Relaxed structures: Al2Ga2P2AsSb

In Al2Ga2P2AsSb, every As atom was replaced by N or Bi. Each began in the structure of Al2Ga2P2AsSb, and the atoms and the lattice relaxed within its symmetry.

Al2Ga2P2AsSb (Pmm2), relaxed in r2SCAN (our DFT code):
{"group": "Pmm2", "cell": {"a": 4.018, "b": 8.047, "c": 5.687}, "sites": [["Al", "1a", 0, 0, 0.2495], ["Al", "1b", 0, 0.5, 0.2882], ["As", "1c", 0.5, 0, 0.9998], ["Ga", "2h", 0.5, 0.2367, 0.733], ["P", "2g", 0, 0.2414, 0.4988], ["Sb", "1d", 0.5, 0.5, 0.9988]]}

Al2Ga2P2AsSb (Pmm2), relaxed in vdW-DF3-opt1 (Quantum ESPRESSO):
{"group": "Pmm2", "cell": {"a": 4.02, "b": 8.053, "c": 5.69}, "sites": [["Al", "1a", 0, 0, 0.2487], ["Al", "1b", 0, 0.5, 0.2884], ["As", "1c", 0.5, 0, 0.9994], ["Ga", "2h", 0.5, 0.2365, 0.7334], ["P", "2g", 0, 0.2412, 0.4993], ["Sb", "1d", 0.5, 0.5, 0.9981]]}

Al2Ga2P2AsSb (Pmm2), relaxed in LAK (VASP):
{"group": "Pmm2", "cell": {"a": 4.062, "b": 8.131, "c": 5.764}, "sites": [["Al", "1a", 0, 0, 0.2509], ["Al", "1b", 0, 0.5, 0.2883], ["As", "1c", 0.5, 0, 0.0019], ["Ga", "2h", 0.5, 0.2358, 0.7327], ["P", "2g", 0, 0.2415, 0.4968], ["Sb", "1d", 0.5, 0.5, 0]]}

Al2Ga2P2NSb (Pmm2), relaxed in PBEsol (our DFT code):
{"group": "Pmm2", "cell": {"a": 3.661, "b": 7.865, "c": 5.228}, "sites": [["Al", "1a", 0, 0, 0.1685], ["Al", "1b", 0, 0.5, 0.3424], ["Ga", "2h", 0.5, 0.1975, 0.7631], ["N", "1c", 0.5, 0, 0.9999], ["P", "2g", 0, 0.2167, 0.4884], ["Sb", "1d", 0.5, 0.5, 0.9862]]}

Al2Ga2P2NSb (Pmm2), relaxed in vdW-DF3-opt1 (Quantum ESPRESSO):
{"group": "Pmm2", "cell": {"a": 3.686, "b": 7.871, "c": 5.265}, "sites": [["Al", "1a", 0, 0, 0.1694], ["Al", "1b", 0, 0.5, 0.3379], ["Ga", "2h", 0.5, 0.1981, 0.7629], ["N", "1c", 0.5, 0, 0], ["P", "2g", 0, 0.2173, 0.4898], ["Sb", "1d", 0.5, 0.5, 0.9874]]}

Al2Ga2P2NSb (Pmm2), relaxed in HSE06 (our DFT code):
{"group": "Pmm2", "cell": {"a": 3.739, "b": 7.77, "c": 5.262}, "sites": [["Al", "1a", 0, 0, 0.1713], ["Al", "1b", 0, 0.5, 0.3279], ["Ga", "2h", 0.5, 0.1997, 0.7614], ["N", "1c", 0.5, 0, 0.9987], ["P", "2g", 0, 0.2187, 0.492], ["Sb", "1d", 0.5, 0.5, 0.9952]]}

Al2Ga2P2BiSb (Pmm2), relaxed in PBEsol (our DFT code):
{"group": "Pmm2", "cell": {"a": 4.114, "b": 8.239, "c": 5.868}, "sites": [["Al", "1a", 0, 0, 0.2894], ["Al", "1b", 0, 0.5, 0.2751], ["Bi", "1c", 0.5, 0, 0.9985], ["Ga", "2h", 0.5, 0.2554, 0.72], ["P", "2g", 0, 0.253, 0.499], ["Sb", "1d", 0.5, 0.5, 0.999]]}

Al2Ga2P2BiSb (Pmm2), relaxed in vdW-DF3-opt1 (Quantum ESPRESSO):
{"group": "Pmm2", "cell": {"a": 4.133, "b": 8.265, "c": 5.892}, "sites": [["Al", "1a", 0, 0, 0.2888], ["Al", "1b", 0, 0.5, 0.2743], ["Bi", "1c", 0.5, 0, 0.9984], ["Ga", "2h", 0.5, 0.2554, 0.7207], ["P", "2g", 0, 0.2531, 0.499], ["Sb", "1d", 0.5, 0.5, 0.9989]]}

Al2Ga2P2BiSb (Pmm2), relaxed in LAK (VASP):
{"group": "Pmm2", "cell": {"a": 4.196, "b": 8.351, "c": 5.977}, "sites": [["Al", "1a", 0, 0, 0.2895], ["Al", "1b", 0, 0.5, 0.2753], ["Bi", "1c", 0.5, 0, 0.0006], ["Ga", "2h", 0.5, 0.2556, 0.7198], ["P", "2g", 0, 0.2531, 0.4968], ["Sb", "1d", 0.5, 0.5, 0.0013]]}

Al2Ga2P2BiSb (Pmm2), relaxed in HSE06 (our DFT code):
{"group": "Pmm2", "cell": {"a": 4.13, "b": 8.257, "c": 5.88}, "sites": [["Al", "1a", 0, 0, 0.2874], ["Al", "1b", 0, 0.5, 0.2746], ["Bi", "1c", 0.5, 0, 0.9996], ["Ga", "2h", 0.5, 0.2549, 0.721], ["P", "2g", 0, 0.2528, 0.4984], ["Sb", "1d", 0.5, 0.5, 0.9997]]}

Al2Ga2P2BiSb (Pmm2), relaxed in HISS (our DFT code):
{"group": "Pmm2", "cell": {"a": 4.104, "b": 8.216, "c": 5.849}, "sites": [["Al", "1a", 0, 0, 0.2871], ["Al", "1b", 0, 0.5, 0.2746], ["Bi", "1c", 0.5, 0, 0.9989], ["Ga", "2h", 0.5, 0.2547, 0.7213], ["P", "2g", 0, 0.2526, 0.4991], ["Sb", "1d", 0.5, 0.5, 0.9986]]}

Al2Ga2P2BiSb (Pmm2), relaxed in LDA (CP2K):
{"group": "Pmm2", "cell": {"a": 4.084, "b": 8.175, "c": 5.806}, "sites": [["Al", "1a", 0, 0, 0.2869], ["Al", "1b", 0, 0.5, 0.2744], ["Bi", "1c", 0.5, 0, 0.9993], ["Ga", "2h", 0.5, 0.2548, 0.7212], ["P", "2g", 0, 0.2526, 0.4987], ["Sb", "1d", 0.5, 0.5, 0.9996]]}
